NaLaTiNbO6 (F-43m)

This crystal was modelled from KLaZrNbO6 (F-43m) by replacing Zr by Ti, then replacing K by Na.

We optimised the atoms and lattice with plane-wave PBEsol in Quantum ESPRESSO, keeping the symmetry. For comparison we relaxed it with the machine-learned potential SevenNet-0.

Computing times, on virtual CPUs of a shared server
Method | k-points | One run
PBEsol (Quantum ESPRESSO) | 7×7×7 | 2.8 min on 8 CPUs
r2SCAN (VASP) | 7×7×7 | not given
SevenNet-0 | n/a | under 1 s on 1 CPU
One run is the wall time to compute the 10-atom cell from scratch, at fixed geometry with those k-points, plus any analysis of its bands, orbitals and charges, which differs between methods.

A machine-learned potential finds that this structure, once disturbed, distorts and gains at least 35 meV per atom. The density of states is a broadened average over interpolated bands, and can be 20% or more from the value at the Fermi level itself.

The crystal is cubic (F-43m). Its primitive cell in fractional coordinates:
a, b, c = 5.544, 5.544, 5.544 Å; α, β, γ = 60°, 60°, 60°
O 0.7478 0.2522 0.2522
O 0.2522 0.7478 0.7478
O 0.2522 0.7478 0.2522
O 0.7478 0.2522 0.7478
O 0.2522 0.2522 0.7478
O 0.7478 0.7478 0.2522
Na 0.75 0.75 0.75
Ti 0.5 0.5 0.5
Nb 0 0 0
La 0.25 0.25 0.25

Property | PBEsol | SevenNet-0
Formation energy (eV/atom) | −2.959 | −2.848
Volume per atom (Å³) | 12.05 | 12.59
Density of states at E_F (states/eV per atom) | 0.21 | n/a

It has no band gap in PBEsol, and the states at the Fermi level are mainly Ti d and Nb d.

At 0 K, SevenNet-0 finds it unstable, with imaginary vibration at the zone centre (down to 180i cm⁻¹).